Relaxed structures: FePtPdCu

In FePtPdCu, a fraction x of the Fe atoms was replaced by Cr. Every composition used one cell of 8 atoms with 2 of these sites, and the atoms and the lattice relaxed.

FePtPdCu (F222), spin-polarized, relaxed in r2SCAN (our DFT code):
{"group": "F222", "cell": {"a": 5.587, "b": 5.589, "c": 6.96}, "sites": [["Cu", "4b", 0, 0, 0.5], ["Fe", "4a", 0, 0, 0], ["Pd", "4d", 0.25, 0.25, 0.75], ["Pt", "4c", 0.25, 0.25, 0.25]]}

FePtPdCu (F222), spin-polarized, relaxed in PBEsol (our DFT code):
{"group": "F222", "cell": {"a": 5.499, "b": 5.502, "c": 7.016}, "sites": [["Cu", "4b", 0, 0, 0.5], ["Fe", "4a", 0, 0, 0], ["Pd", "4c", 0.25, 0.25, 0.25], ["Pt", "4d", 0.25, 0.25, 0.75]]}

FePtPdCu (F222), spin-polarized, relaxed in optPBE-vdW (VASP):
{"group": "F222", "cell": {"a": 5.626, "b": 5.628, "c": 7.102}, "sites": [["Cu", "4b", 0, 0, 0.5], ["Fe", "4a", 0, 0, 0], ["Pd", "4c", 0.25, 0.25, 0.25], ["Pt", "4d", 0.25, 0.25, 0.75]]}

FePtPdCu (started in F222), spin-polarized, relaxed in r2SCAN+rVV10 (our DFT code):
{"group": "I-4m2", "cell": {"a": 3.935, "c": 6.934}, "sites": [["Cu", "2b", 0, 0, 0.5], ["Fe", "2a", 0, 0, 0], ["Pd", "2c", 0, 0.5, 0.25], ["Pt", "2d", 0, 0.5, 0.75]]}

FePtPdCu (F222), spin-polarized, relaxed in HSE06 (our DFT code):
{"group": "F222", "cell": {"a": 5.648, "b": 5.649, "c": 6.905}, "sites": [["Cu", "4b", 0, 0, 0.5], ["Fe", "4a", 0, 0, 0], ["Pd", "4c", 0.25, 0.25, 0.25], ["Pt", "4d", 0.25, 0.25, 0.75]]}

CrFePt2Pd2Cu2 (C222), spin-polarized, not the ground state, relaxed in optPBE-vdW (VASP):
{"group": "C222", "cell": {"a": 5.602, "b": 7.259, "c": 5.571}, "sites": [["Cr", "2a", 0, 0, 0], ["Cu", "2b", 0, 0.5, 0], ["Cu", "2d", 0, 0, 0.5], ["Fe", "2c", 0, 0.5, 0.5], ["Pd", "4k", 0.25, 0.25, 0.749], ["Pt", "4k", 0.25, 0.25, 0.2491]]}

CrFePt2Pd2Cu2 (C222), spin-polarized, not the ground state, relaxed in r2SCAN+rVV10 (our DFT code):
{"group": "C222", "cell": {"a": 5.563, "b": 7.059, "c": 5.537}, "sites": [["Cr", "2a", 0, 0, 0], ["Cu", "2b", 0, 0.5, 0], ["Cu", "2d", 0, 0, 0.5], ["Fe", "2c", 0, 0.5, 0.5], ["Pd", "4k", 0.25, 0.25, 0.7492], ["Pt", "4k", 0.25, 0.25, 0.2507]]}

CrFePt2Pd2Cu2 (C222), spin-polarized, not the ground state, relaxed in HSE06 (our DFT code):
{"group": "C222", "cell": {"a": 5.702, "b": 6.958, "c": 5.661}, "sites": [["Cr", "2a", 0, 0, 0], ["Cu", "2b", 0, 0.5, 0], ["Cu", "2d", 0, 0, 0.5], ["Fe", "2c", 0, 0.5, 0.5], ["Pd", "4k", 0.25, 0.25, 0.7484], ["Pt", "4k", 0.25, 0.25, 0.2535]]}

CrFePt2Pd2Cu2 (C222), spin-polarized, not the ground state, relaxed in PBEsol (SIESTA):
{"group": "C222", "cell": {"a": 5.475, "b": 7.144, "c": 5.454}, "sites": [["Cr", "2a", 0, 0, 0], ["Cu", "2b", 0, 0.5, 0], ["Cu", "2d", 0, 0, 0.5], ["Fe", "2c", 0, 0.5, 0.5], ["Pd", "4k", 0.25, 0.25, 0.749], ["Pt", "4k", 0.25, 0.25, 0.2487]]}

CrPtPdCu (F222), spin-polarized, relaxed in r2SCAN (our DFT code):
{"group": "F222", "cell": {"a": 5.544, "b": 5.549, "c": 7.223}, "sites": [["Cr", "4a", 0, 0, 0], ["Cu", "4b", 0, 0, 0.5], ["Pd", "4d", 0.25, 0.25, 0.75], ["Pt", "4c", 0.25, 0.25, 0.25]]}

CrPtPdCu (F222), spin-polarized, relaxed in PBEsol (our DFT code):
{"group": "F222", "cell": {"a": 5.44, "b": 5.446, "c": 7.227}, "sites": [["Cr", "4a", 0, 0, 0], ["Cu", "4b", 0, 0, 0.5], ["Pd", "4d", 0.25, 0.25, 0.75], ["Pt", "4c", 0.25, 0.25, 0.25]]}

CrPtPdCu (F222), spin-polarized, relaxed in optPBE-vdW (VASP):
{"group": "F222", "cell": {"a": 5.58, "b": 5.586, "c": 7.309}, "sites": [["Cr", "4a", 0, 0, 0], ["Cu", "4b", 0, 0, 0.5], ["Pd", "4d", 0.25, 0.25, 0.75], ["Pt", "4c", 0.25, 0.25, 0.25]]}

CrPtPdCu (F222), spin-polarized, relaxed in HSE06 (our DFT code):
{"group": "F222", "cell": {"a": 5.6, "b": 5.606, "c": 7.218}, "sites": [["Cr", "4a", 0, 0, 0], ["Cu", "4b", 0, 0, 0.5], ["Pd", "4d", 0.25, 0.25, 0.75], ["Pt", "4c", 0.25, 0.25, 0.25]]}
